Relaxed structures: ScAlCO

In ScAlCO, every Sc atom was replaced by Y, La or Lu. Each began in the structure of ScAlCO, and the atoms and the lattice relaxed within its symmetry.

ScAlCO (P63mc), relaxed in vdW-DF2 (VASP):
{"group": "P6_3mc", "cell": {"a": 3.293, "c": 10.372}, "sites": [["Al", "2a", 0, 0, 0.2161], ["C", "2b", "1/3", "2/3", 0.6389], ["O", "2a", 0, 0, 0.3922], ["Sc", "2b", "1/3", "2/3", 0.0008]]}

ScAlCO (P63mc), relaxed in SCAN (VASP):
{"group": "P6_3mc", "cell": {"a": 3.242, "c": 10.179}, "sites": [["Al", "2a", 0, 0, 0.2165], ["C", "2b", "1/3", "2/3", 0.6382], ["O", "2a", 0, 0, 0.3926], ["Sc", "2b", "1/3", "2/3", 0.0006]]}

YAlCO (P63mc), relaxed in vdW-DF2 (VASP):
{"group": "P6_3mc", "cell": {"a": 3.488, "c": 10.676}, "sites": [["Al", "2a", 0, 0, 0.2165], ["C", "2b", "1/3", "2/3", 0.646], ["O", "2a", 0, 0, 0.3879], ["Y", "2b", "1/3", "2/3", 0.9976]]}

YAlCO (P63mc), relaxed in SCAN (VASP):
{"group": "P6_3mc", "cell": {"a": 3.435, "c": 10.428}, "sites": [["Al", "2a", 0, 0, 0.2169], ["C", "2b", "1/3", "2/3", 0.6462], ["O", "2a", 0, 0, 0.3889], ["Y", "2b", "1/3", "2/3", 0.996]]}

LaAlCO (P63mc), relaxed in PBEsol (VASP):
{"group": "P6_3mc", "cell": {"a": 3.636, "c": 10.585}, "sites": [["Al", "2a", 0, 0, 0.2169], ["C", "2b", "1/3", "2/3", 0.6516], ["La", "2b", "1/3", "2/3", 0.9926], ["O", "2a", 0, 0, 0.3868]]}

LaAlCO (P63mc), relaxed in vdW-DF2 (VASP):
{"group": "P6_3mc", "cell": {"a": 3.715, "c": 10.954}, "sites": [["Al", "2a", 0, 0, 0.2178], ["C", "2b", "1/3", "2/3", 0.652], ["La", "2b", "1/3", "2/3", 0.9941], ["O", "2a", 0, 0, 0.3839]]}

LaAlCO (P63mc), relaxed in SCAN (VASP):
{"group": "P6_3mc", "cell": {"a": 3.645, "c": 10.648}, "sites": [["Al", "2a", 0, 0, 0.2178], ["C", "2b", "1/3", "2/3", 0.6526], ["La", "2b", "1/3", "2/3", 0.9919], ["O", "2a", 0, 0, 0.3856]]}

LuAlCO (P63mc), relaxed in PBEsol (VASP):
{"group": "P6_3mc", "cell": {"a": 3.354, "c": 10.365}, "sites": [["Al", "2a", 0, 0, 0.2162], ["C", "2b", "1/3", "2/3", 0.6422], ["Lu", "2b", "1/3", "2/3", 0.9991], ["O", "2a", 0, 0, 0.3905]]}

LuAlCO (P63mc), relaxed in vdW-DF2 (VASP):
{"group": "P6_3mc", "cell": {"a": 3.423, "c": 10.619}, "sites": [["Al", "2a", 0, 0, 0.2161], ["C", "2b", "1/3", "2/3", 0.6438], ["Lu", "2b", "1/3", "2/3", 0.9995], ["O", "2a", 0, 0, 0.3886]]}

LuAlCO (P63mc), relaxed in SCAN (VASP):
{"group": "P6_3mc", "cell": {"a": 3.353, "c": 10.375}, "sites": [["Al", "2a", 0, 0, 0.2166], ["C", "2b", "1/3", "2/3", 0.6433], ["Lu", "2b", "1/3", "2/3", 0.9986], ["O", "2a", 0, 0, 0.3895]]}

LuAlCO (P63mc), held on the lattice of ScAlCO, relaxed in r2SCAN (our DFT code):
{"group": "P6_3mc", "cell": {"a": 3.244, "c": 10.178}, "sites": [["Al", "2a", 0, 0, 0.2165], ["C", "2b", "1/3", "2/3", 0.6432], ["Lu", "2b", "1/3", "2/3", 0.9991], ["O", "2a", 0, 0, 0.3892]]}

LuAlCO (P63mc), held on the lattice of ScAlCO, relaxed in PBEsol (VASP):
{"group": "P6_3mc", "cell": {"a": 3.236, "c": 10.158}, "sites": [["Al", "2a", 0, 0, 0.2162], ["C", "2b", "1/3", "2/3", 0.6424], ["Lu", "2b", "1/3", "2/3", 0.9996], ["O", "2a", 0, 0, 0.3896]]}

LuAlCO (P63mc), held on the lattice of ScAlCO, relaxed in vdW-DF2 (VASP):
{"group": "P6_3mc", "cell": {"a": 3.293, "c": 10.373}, "sites": [["Al", "2a", 0, 0, 0.2158], ["C", "2b", "1/3", "2/3", 0.6443], ["Lu", "2b", "1/3", "2/3", 0], ["O", "2a", 0, 0, 0.3877]]}

LuAlCO (P63mc), held on the lattice of ScAlCO, relaxed in SCAN (VASP):
{"group": "P6_3mc", "cell": {"a": 3.242, "c": 10.18}, "sites": [["Al", "2a", 0, 0, 0.2164], ["C", "2b", "1/3", "2/3", 0.6431], ["Lu", "2b", "1/3", "2/3", 0.9999], ["O", "2a", 0, 0, 0.3885]]}
